Relaxed structures: CaSrTi2O6

Hydrostatic pressure was applied to CaSrTi2O6. The atoms and the lattice relaxed at each pressure.

CaSrTi2O6 (P4/mmm), at 1.5 GPa, relaxed in r2SCAN (VASP):
{"group": "P4/mmm", "cell": {"a": 3.876, "c": 7.749}, "sites": [["Ca", "1d", 0.5, 0.5, 0.5], ["O", "1a", 0, 0, 0], ["O", "1b", 0, 0, 0.5], ["O", "4i", 0, 0.5, 0.2555], ["Sr", "1c", 0.5, 0.5, 0], ["Ti", "2g", 0, 0, 0.2531]]}

CaSrTi2O6 (P4/mmm), at 1.5 GPa, relaxed in PBE (VASP):
{"group": "P4/mmm", "cell": {"a": 3.903, "c": 7.802}, "sites": [["Ca", "1d", 0.5, 0.5, 0.5], ["O", "1a", 0, 0, 0], ["O", "1b", 0, 0, 0.5], ["O", "4i", 0, 0.5, 0.2556], ["Sr", "1c", 0.5, 0.5, 0], ["Ti", "2g", 0, 0, 0.2533]]}

CaSrTi2O6 (P4/mmm), at 3 GPa, relaxed in r2SCAN (VASP):
{"group": "P4/mmm", "cell": {"a": 3.867, "c": 7.73}, "sites": [["Ca", "1d", 0.5, 0.5, 0.5], ["O", "1a", 0, 0, 0], ["O", "1b", 0, 0, 0.5], ["O", "4i", 0, 0.5, 0.2556], ["Sr", "1c", 0.5, 0.5, 0], ["Ti", "2g", 0, 0, 0.2531]]}

CaSrTi2O6 (P4/mmm), at 3 GPa, relaxed in PBE (VASP):
{"group": "P4/mmm", "cell": {"a": 3.892, "c": 7.781}, "sites": [["Ca", "1d", 0.5, 0.5, 0.5], ["O", "1a", 0, 0, 0], ["O", "1b", 0, 0, 0.5], ["O", "4i", 0, 0.5, 0.2556], ["Sr", "1c", 0.5, 0.5, 0], ["Ti", "2g", 0, 0, 0.2532]]}

CaSrTi2O6 (P4/mmm), at 6 GPa, relaxed in r2SCAN (VASP):
{"group": "P4/mmm", "cell": {"a": 3.849, "c": 7.693}, "sites": [["Ca", "1d", 0.5, 0.5, 0.5], ["O", "1a", 0, 0, 0], ["O", "1b", 0, 0, 0.5], ["O", "4i", 0, 0.5, 0.2556], ["Sr", "1c", 0.5, 0.5, 0], ["Ti", "2g", 0, 0, 0.253]]}

CaSrTi2O6 (P4/mmm), at 6 GPa, relaxed in PBE (VASP):
{"group": "P4/mmm", "cell": {"a": 3.872, "c": 7.74}, "sites": [["Ca", "1d", 0.5, 0.5, 0.5], ["O", "1a", 0, 0, 0], ["O", "1b", 0, 0, 0.5], ["O", "4i", 0, 0.5, 0.2557], ["Sr", "1c", 0.5, 0.5, 0], ["Ti", "2g", 0, 0, 0.2532]]}
